Relaxed structures: Sb2O3

In Sb2O3, every Sb atom was replaced by P, As or Bi. Each began in the structure of Sb2O3, and the atoms and the lattice relaxed within its symmetry.

Sb2O3 (Pccn), relaxed in PBE+D3(BJ) (Quantum ESPRESSO):
{"group": "Pccn", "cell": {"a": 4.859, "b": 12.444, "c": 5.445}, "sites": [["O", "4c", 0.25, 0.25, 0.4948], ["O", "8e", 0.1428, 0.0574, 0.1532], ["Sb", "8e", 0.0346, 0.1273, 0.8237]]}

P2O3 (Pccn), unstable to distortion according to a learned potential, relaxed in PBE+D3(BJ) (Quantum ESPRESSO):
{"group": "Pccn", "cell": {"a": 4.321, "b": 13.024, "c": 5.073}, "sites": [["O", "4c", 0.25, 0.25, 0.3707], ["O", "8e", 0.2115, 0.0835, 0.1059], ["P", "8e", 0.0688, 0.1393, 0.8389]]}

As2O3 (Pccn), relaxed in PBE+D3(BJ) (Quantum ESPRESSO):
{"group": "Pccn", "cell": {"a": 4.719, "b": 12.557, "c": 5.216}, "sites": [["As", "8e", 0.065, 0.1309, 0.8398], ["O", "4c", 0.25, 0.25, 0.4725], ["O", "8e", 0.1449, 0.0676, 0.1532]]}

Bi2O3 (Pccn), relaxed in PBE+D3(BJ) (Quantum ESPRESSO) (doubtful):
{"group": "Pccn", "cell": {"a": 4.848, "b": 12.76, "c": 5.641}, "sites": [["Bi", "8e", 0.0315, 0.1259, 0.8195], ["O", "4c", 0.25, 0.25, 0.0198], ["O", "8e", 0.0991, 0.0606, 0.1808]]}
